Trigonal AlBiFe2O6 from first principles

AlBiFe2O6 was derived from ScBiFe2O6 (R3; itself made from BiFeO3 by substitution) by replacing Sc by Al.

How was it computed?
We optimised the atoms and lattice with plane-wave PBEsol in VASP, keeping the symmetry. For comparison we relaxed it with the machine-learned potential MACE-MPA-0.

Computing times, on virtual CPUs of a shared server
Method | k-points | One run
PBEsol (VASP) | 7×7×7 | 1.8 min on 6 CPUs
r2SCAN+rVV10 (VASP) | 7×7×7 | 7.4 min on 4 CPUs
MACE-MPA-0 | n/a | under 1 s on 1 CPU
One run is the wall time to compute the 10-atom cell from scratch, at fixed geometry with those k-points, plus any analysis of its bands, orbitals and charges, which differs between methods.

The density of states is a broadened average over interpolated bands, and can be 20% or more from the value at the Fermi level itself. PBEsol often misses the gap of magnetic compounds like this one. Bulk AlBiFe2O6 was computed with parallel spins. At its relaxed geometry under PBEsol, one antiparallel start ends within 15 meV per magnetic atom, so the true order is left open.

Where are the atoms?
The crystal is trigonal (R3). Its primitive cell in extended XYZ format, in Å:
10
Lattice="2.5532 1.4741 4.6606 -2.5532 1.4741 4.6606 0 -2.9482 4.6606" pbc="T T T"
O -2.15 0.06 6.2
O 1.127 1.832 6.2
O 1.023 -1.892 6.2
O -0.81 1.414 8.749
O 1.63 -0.006 8.749
O -0.82 -1.409 8.749
Al 0 0 0.286
Fe 0 0 3.191
Fe 0 0 9.862
Bi 0 0 6.882

What does the calculation predict?
Property | PBEsol | MACE-MPA-0
Formation energy (eV/atom) | −1.638 | n/a
Spin moment per atom (μB) | 0.60 | n/a
Volume per atom (Å³) | 10.52 | 11.49
Bulk modulus (GPa) | n/a | 155
Density of states at E_F (states/eV per atom) | 0.54 | n/a

It has no band gap in PBEsol, and the states at the Fermi level are mainly Fe d.

What is known of its stability?
At 0 K, MACE-MPA-0 finds no imaginary vibration in a supercell of 80 atoms.